Crystal record: Sn3Ge2Pb7 (Cm)

Sn3Ge2Pb7 was modelled from Sn3Ge2Si7 (Cm; itself made from Si by substitution) by replacing Si by Pb.

Method
Our DFT code relaxed the cell in r2SCAN, with our DFT code's soft PAW datasets, plane waves to 500 eV, Gaussian smearing of 0.1 eV. A copy was also relaxed with the hybrid HSE06 (our DFT code) and PBEsol (our DFT code).

Computing times, on virtual CPUs of a shared AMD EPYC server
Method | k-points | One run
r2SCAN (our DFT code) | 7×7×3 | 2.9 min on 2 CPUs
PBEsol (our DFT code) | 7×7×3 | 3 min on 1 CPU
r2SCAN+rVV10 (VASP) | 7×7×3 | not given
HSE06 (our DFT code) | 7×7×3 | 92 s on 16 CPUs
One run is the wall time to compute the 12-atom cell from scratch, at fixed geometry with those k-points, plus any analysis of its bands, orbitals and charges, which differs between methods.

A machine-learned potential finds that this structure, once disturbed, distorts and gains at least 102 meV per atom. HSE06 tends to make a metal's bands too wide and its moments too large, so a GGA is often nearer to measurement. The density of states is a broadened average over interpolated bands, and can be 20% or more from the value at the Fermi level itself.

Structure
The crystal is monoclinic (Cm). Its primitive cell in POSCAR format:
Sn3Ge2Pb7
1.0
7.8698 -2.3369 -0.0286
7.8698 2.3369 -0.0286
-5.768 0 12.073
Pb Ge Sn
7 2 3
Direct
0.501 0.501 0.6238
0.9879 0.9879 0.753
0.8379 0.8379 0.2909
0.3221 0.3221 0.4195
0.1671 0.1671 0.9586
0.3357 0.3357 0.908
0.6731 0.6731 0.5788
0.8291 0.8291 0.7877
0.1637 0.1637 0.4564
0.505 0.505 0.1292
0.0104 0.0104 0.2579
0.6669 0.6669 0.0862

Properties
Property | r2SCAN | HSE06 | PBEsol
Formation energy (eV/atom) | 0.170 | 0.214 | 0.245
Volume per atom (Å³) | 36.94 | 36.74 | 36.40
Bulk modulus (GPa) | n/a | n/a | 36
Density of states within 0.4 eV of E_F (states/eV per atom) | 0.22 | 0.18 | 0.25

It has no band gap in r2SCAN. It has none in HSE06 either.

Stability
At 0 K, r2SCAN finds no imaginary vibration at the zone centre, though the machine-learned potential PET-OMat-S finds a vibration that is very soft or unstable. In r2SCAN it is unstable against its elements.